Relaxed structures: Hg2Nb2O7

Biaxial strain was applied to Hg2Nb2O7 in the (001) plane. Positive strain is tensile. The atoms and the rest of the lattice relaxed, so that the only stress is the imposed one.

Hg2Nb2O7 (Fd-3m), relaxed in PBEsol:
{"group": "Fd-3m", "origin": 2, "cell": {"a": 10.454}, "sites": [["Hg", "16d", 0, 0, 0.5], ["Nb", "16c", 0, 0, 0], ["O", "8b", 0.125, 0.125, 0.625], ["O", "48f", 0.0652, 0.375, 0.375]]}

Hg2Nb2O7 (Fd-3m), -0.5% biaxial strain in the (001) plane, relaxed in PBEsol:
{"group": "I4_1/amd", "origin": 2, "cell": {"a": 7.355, "c": 10.503}, "sites": [["Hg", "8d", 0, 0, 0.5], ["Nb", "8c", 0, 0, 0], ["O", "4b", 0, 0.25, 0.375], ["O", "8e", 0, 0.25, 0.0652], ["O", "16g", 0.1906, 0.0594, 0.875]]}

Hg2Nb2O7 (Fd-3m), +0.5% biaxial strain in the (001) plane, relaxed in PBEsol:
{"group": "I4_1/amd", "origin": 2, "cell": {"a": 7.429, "c": 10.403}, "sites": [["Hg", "8d", 0, 0, 0.5], ["Nb", "8c", 0, 0, 0], ["O", "4b", 0, 0.25, 0.375], ["O", "8e", 0, 0.25, 0.0652], ["O", "16g", 0.1897, 0.0603, 0.875]]}

Hg2Nb2O7 (Fd-3m), +1% biaxial strain in the (001) plane, relaxed in PBEsol:
{"group": "I4_1/amd", "origin": 2, "cell": {"a": 7.466, "c": 10.354}, "sites": [["Hg", "8d", 0, 0, 0.5], ["Nb", "8c", 0, 0, 0], ["O", "4b", 0, 0.25, 0.375], ["O", "8e", 0, 0.25, 0.0653], ["O", "16g", 0.1891, 0.0609, 0.875]]}

Hg2Nb2O7 (Fd-3m), +1% biaxial strain in the (001) plane, other dimensions held, relaxed in PBEsol:
{"group": "I4_1/amd", "origin": 2, "cell": {"a": 7.466, "c": 10.454}, "sites": [["Hg", "8d", 0, 0, 0.5], ["Nb", "8c", 0, 0, 0], ["O", "4b", 0, 0.25, 0.375], ["O", "8e", 0, 0.25, 0.0643], ["O", "16g", 0.1887, 0.0613, 0.875]]}
